LuFe2C (P6222)

The starting structure is that of LaPt2B (P6222), with Pt replaced by Fe, La replaced by Lu, and B replaced by C.

Method
VASP relaxed the atoms and the lattice in PBE, with PBE PAW potentials (C, Fe_pv, Lu_3), a 520 eV cutoff, Gaussian smearing of 0.1 eV and 6×6×4 k-points along the computed cell's own vectors. The spins are collinear and spin–orbit coupling is left out, so no moment has an orbital part. An atom's moment is the part within a sphere round it, so the atoms' moments needn't add up to the cell's. In a test, such moments on V to Ni lay typically 0.2 to 0.4 μB from measured ordered moments. In a test, a search of spin orders like the one below ended with antiparallel spins for three in four known antiferromagnets, and with parallel ones for seven in eight ferromagnets.

Computing times, on virtual CPUs of a shared server
Method | k-points | Work | Runs | Total CPU time
PBE (VASP) | 6×6×4 | 1 cell of 12 atoms, relaxed | 6 | 3.5 h
A total includes any relaxation, mostly from another method's geometry, and further runs for band edges, spin states, other properties or references, whose cells and meshes can differ.

The PBE formation energy is against the pure elements, each relaxed by the same method, and has no fitted corrections. In a test on known compounds, such values lay typically 0.05 eV per atom from measured enthalpies, and over 0.18 in one case of ten. It doesn't show whether the crystal is stable against other compounds.

Structure
The crystal is hexagonal (P6222). Its 12-atom cell in JSON:
{"lattice_angstrom": [[4.8841, 0.0, 0.0], [-2.4421, 4.2298, 0.0], [0.0, 0.0, 7.2532]], "species": ["C", "C", "C", "Fe", "Fe", "Fe", "Fe", "Fe", "Fe", "Lu", "Lu", "Lu"], "fractional": [[0.0, 0.5, 0.1667], [0.5, 0.5, 0.8333], [0.5, 0.0, 0.5], [0.2892, 0.1446, 0.6667], [0.1446, 0.8554, 0.3333], [0.8554, 0.7108, 0.0], [0.8554, 0.1446, 0.3333], [0.1446, 0.2892, 0.0], [0.7108, 0.8554, 0.6667], [0.5, 0.5, 0.3333], [0.0, 0.5, 0.6667], [0.5, 0.0, 0.0]]}

Spin moments in μB, in the same order of atoms:
PBE: −0.06 −0.06 −0.06 1.42 1.42 1.42 1.42 1.42 1.42 −0.15 −0.15 −0.15

Results
Net spin moment of the 12-atom cell: PBE gives 7.81 μB
Formation energy: PBE gives −0.140 eV/atom
Volume: PBE gives 12.49 Å³ per atom

In PBE the state given has parallel spins, and no gap or one of under 0.1 eV. Its spins started with sizes of 3 μB on Fe. The crystal was first relaxed from a start with parallel spins, and two other patterns of signs were then tried at that geometry. The first state is the one given. The nearest other had antiparallel spins that cancel, and lay 44 meV per atom of Fe above it. An order that wasn't tried may lie lower. The relaxation kept the symmetry of the atoms and their starting spins. Any distortions of under 0.02 Å were then averaged out.